Relaxed structures: MnZnF4

The Mn and Zn atoms of MnZnF4 were arranged in different patterns on the sites that they share. All patterns used one cell of 24 atoms with 8 of these sites, and the atoms and the lattice relaxed.

MnZnF4 (Pnc2), spin-polarized, not the ground state, relaxed in HSE06:
{"group": "Pnc2", "cell": {"a": 5.283, "b": 4.845, "c": 5.777}, "sites": [["F", "4c", 0.1627, 0.7351, 0.2263], ["F", "4c", 0.3224, 0.2177, 0.9512], ["Mn", "2b", 0.5, 0, 0.6678], ["Zn", "2a", 0, 0, 0.0009]]}

MnZnF4 (Pnc2), spin-polarized, not the ground state, relaxed in PBEsol:
{"group": "Pnc2", "cell": {"a": 5.252, "b": 4.815, "c": 5.724}, "sites": [["F", "4c", 0.1644, 0.7363, 0.2283], ["F", "4c", 0.3222, 0.2196, 0.9499], ["Mn", "2b", 0.5, 0, 0.6661], ["Zn", "2a", 0, 0, 0.0012]]}

MnZnF4 (P21212), spin-polarized, relaxed in HSE06:
{"group": "P2_12_12", "cell": {"a": 4.815, "b": 5.295, "c": 5.797}, "sites": [["F", "4c", 0.2215, 0.6625, 0.1446], ["F", "4c", 0.2349, 0.1738, 0.3689], ["Mn", "2a", 0, 0, 0.0889], ["Zn", "2b", 0, 0.5, 0.4164]]}

MnZnF4 (P21212), spin-polarized, relaxed in PBEsol:
{"group": "P2_12_12", "cell": {"a": 4.783, "b": 5.254, "c": 5.759}, "sites": [["F", "4c", 0.2238, 0.8365, 0.854], ["F", "4c", 0.2362, 0.3259, 0.6339], ["Mn", "2b", 0, 0.5, 0.9121], ["Zn", "2a", 0, 0, 0.5828]]}

MnZnF4 (P21212), spin-polarized, relaxed in r2SCAN:
{"group": "P2_12_12", "cell": {"a": 4.785, "b": 5.258, "c": 5.752}, "sites": [["F", "4c", 0.2239, 0.8369, 0.8521], ["F", "4c", 0.2373, 0.3249, 0.6338], ["Mn", "2b", 0, 0.5, 0.9124], ["Zn", "2a", 0, 0, 0.582]]}

MnZnF4 (P1), spin-polarized, not the ground state, relaxed in HSE06:
24
Lattice="-5.26 4.789 0.0025 5.3217 4.8566 0.002 0.0311 4.8201 -5.7881" pbc="T T T"
F -3.432 8.476 -5.497
F 1.781 8.546 -5.509
F -1.677 10.751 -5.533
F 3.59 10.798 -5.476
F 0.949 5.909 -4.201
F -0.774 8.564 -4.221
F 0.873 10.761 -4.164
F 4.476 8.557 -4.138
Mn -2.54 9.626 -3.857
Mn 2.665 9.661 -3.865
Zn 0.02 2.434 -2.854
Mn 0.041 7.201 -2.861
F -1.746 6.133 -2.554
F -3.518 8.278 -2.583
F 3.626 6.208 -2.541
F 1.809 8.318 -2.51
F -0.856 3.524 -1.261
F -4.333 6.125 -1.31
F -0.945 8.321 -1.29
F 0.978 6.116 -1.228
Zn -2.64 7.212 -0.992
Zn 2.734 7.257 -0.979
Zn 0.026 4.844 -0.004
Mn 0.068 9.616 -0.015

MnZnF4 (P1), spin-polarized, not the ground state, relaxed in PBEsol:
24
Lattice="-5.2193 4.7563 0.0015 5.285 4.8283 0.0013 0.0329 4.7906 -5.7458" pbc="T T T"
F 1.772 8.488 -5.457
F -1.66 10.69 -5.478
F -3.41 8.415 -5.441
F 3.576 10.737 -5.424
F 0.949 5.882 -4.183
F -0.769 8.502 -4.199
F 4.441 8.499 -4.123
F 0.881 10.701 -4.144
Mn -2.519 9.563 -3.823
Mn 2.652 9.601 -3.835
Zn 0.02 2.42 -2.835
Mn 0.044 7.156 -2.848
F -3.491 8.236 -2.558
F -1.723 6.082 -2.527
F 3.603 6.159 -2.52
F 1.794 8.278 -2.486
F -0.853 3.511 -1.262
F -4.299 6.072 -1.306
F -0.937 8.278 -1.292
F 0.978 6.072 -1.235
Zn -2.618 7.164 -0.981
Zn 2.718 7.212 -0.97
Zn 0.029 4.817 -0.007
Mn 0.072 9.55 -0.024

MnZnF4 (P1), spin-polarized, not the ground state, relaxed in r2SCAN:
24
Lattice="-5.219 4.7571 0.002 5.2906 4.8356 0.0015 0.0361 4.7942 -5.736" pbc="T T T"
F -1.651 10.702 -5.469
F -3.4 8.411 -5.424
F 1.774 8.493 -5.448
F 3.584 10.754 -5.408
F 0.957 5.89 -4.187
F -0.757 8.507 -4.204
F 4.449 8.504 -4.119
F 0.877 10.714 -4.144
Mn -2.509 9.568 -3.809
Mn 2.654 9.611 -3.823
Zn 0.022 2.423 -2.833
Mn 0.048 7.159 -2.845
F -1.722 6.083 -2.51
F 3.615 6.171 -2.506
F -3.495 8.239 -2.546
F 1.797 8.288 -2.466
F -0.851 3.517 -1.264
F -4.293 6.075 -1.315
F -0.947 8.288 -1.3
F 0.991 6.073 -1.231
Zn -2.619 7.167 -0.975
Zn 2.728 7.221 -0.963
Zn 0.031 4.821 -0.014
Mn 0.08 9.556 -0.03

MnZnF4 (P-1), spin-polarized, not the ground state, relaxed in PBEsol:
{"group": "P-1", "cell": {"a": 7.106, "b": 7.114, "c": 7.478, "alpha": 115.68, "beta": 115.34, "gamma": 95.33}, "sites": [["F", "2i", 0.0165, 0.5965, 0.8889], ["F", "2i", 0.1155, 0.0537, 0.8931], ["F", "2i", 0.1565, 0.2323, 0.6213], ["F", "2i", 0.2073, 0.6307, 0.607], ["F", "2i", 0.2874, 0.8714, 0.3867], ["F", "2i", 0.358, 0.2715, 0.4023], ["F", "2i", 0.3768, 0.4729, 0.1122], ["F", "2i", 0.4794, 0.9005, 0.1133], ["Mn", "2i", 0.0429, 0.2855, 0.3331], ["Mn", "2i", 0.4576, 0.2167, 0.1663], ["Zn", "2i", 0.0418, 0.2997, 0.8363], ["Zn", "2i", 0.4578, 0.2013, 0.664]]}
